Crystal record: NaNi3O2F6 (P21/c)

The starting structure is that of LiFe3O2F6 (P21/c), with Fe replaced by Ni, and Li replaced by Na.

Method
VASP relaxed the atoms and the lattice in PBE+U, with PBE PAW potentials (O, F, Na_pv, Ni_pv), a 520 eV cutoff, Gaussian smearing of 0.05 eV, U = 6.2 eV on Ni d and 4×5×2 k-points along the computed cell's own vectors. r2SCAN was run once at that geometry, with no U, from the same starting spins. The spins are collinear and spin–orbit coupling is left out, so no moment has an orbital part. An atom's moment is the part within a sphere round it, so the atoms' moments needn't add up to the cell's. In a test, such moments on V to Ni lay typically 0.2 to 0.4 μB from measured ordered moments. In a test, a search of spin orders like the one below ended with antiparallel spins for three in four known antiferromagnets, and with parallel ones for seven in eight ferromagnets.

Computing times, on virtual CPUs of a shared Intel Xeon server
Method | k-points | Work | Runs | Total CPU time
PBE+U (VASP) | 4×5×2 | 1 cell of 24 atoms, relaxed | 12 | 26 h
r2SCAN (VASP) | 4×5×2 | 1 cell of 24 atoms, fixed geometry | 1 | 8.7 h
A total includes any relaxation, mostly from another method's geometry, and further runs for band edges, spin states, other properties or references, whose cells and meshes can differ.

In a metal, r2SCAN tends to overstate moments. The PBE+U formation energy is against the pure elements, each relaxed by the same method but with no U on Ni. It includes the fitted corrections of Wang et al. (2021) that the Materials Project uses: −0.687 eV for each O, −0.462 eV for each F and −2.541 eV for each Ni. In a test on known compounds, such values lay typically 0.05 eV per atom from measured enthalpies, and over 0.18 in one case of ten. It doesn't show whether the crystal is stable against other compounds.

Results
Property | Method and value
Net spin moment of the 24-atom cell | PBE+U gives 14.00 μB, r2SCAN gives 14.00 μB
Formation energy | PBE+U gives −1.842 eV/atom
Volume | PBE+U gives 11.69 Å³ per atom

In PBE+U the state given has parallel spins, and no gap or one of under 0.1 eV. Its spins started with sizes of 1 μB on Ni. The crystal was first relaxed from a start with parallel spins, and two other patterns of signs were then tried at that geometry. The first state is the one given. The nearest other had antiparallel spins that cancel, and lay 91 meV per atom of Ni above it. An order that wasn't tried may lie lower. The relaxation kept the symmetry of the atoms and their starting spins. Any distortions of under 0.02 Å were then averaged out.

Structure
The crystal is monoclinic (P21/c). Its 24-atom cell in fractional coordinates:
a, b, c = 5.558, 4.766, 10.673 Å; α, β, γ = 90°, 97.07°, 90°
O 0.5282 0.2066 0.6806
O 0.4718 0.7066 0.8194
O 0.5282 0.2934 0.1806
O 0.4718 0.7934 0.3194
F 0.6878 0.6872 0.5812
F 0.2181 0.8567 0.5767
F 0.0258 0.3079 0.6956
F 0.9742 0.8079 0.8044
F 0.7819 0.3567 0.9233
F 0.3122 0.1872 0.9188
F 0.6878 0.8128 0.0812
F 0.2181 0.6433 0.0767
F 0.0258 0.1921 0.1956
F 0.9742 0.6921 0.3044
F 0.7819 0.1433 0.4233
F 0.3122 0.3128 0.4188
Na 0 0.5 0.5
Na 0 0 0
Ni 0.5 0 0.5
Ni 0.7398 0.5082 0.75
Ni 0.2602 0.0082 0.75
Ni 0.5 0.5 0
Ni 0.7398 0.9918 0.25
Ni 0.2602 0.4918 0.25

Spin moments in μB, in the same order of atoms:
PBE+U: 0.64 0.64 0.64 0.64 0.03 0.04 0.01 0.01 0.04 0.03 0.03 0.04 0.01 0.01 0.04 0.03 0.00 0.00 1.79 1.73 1.73 1.79 1.73 1.73
r2SCAN: 0.72 0.72 0.72 0.72 0.06 0.09 0.05 0.05 0.09 0.06 0.06 0.09 0.05 0.05 0.09 0.06 0.00 0.00 1.66 1.59 1.59 1.66 1.59 1.59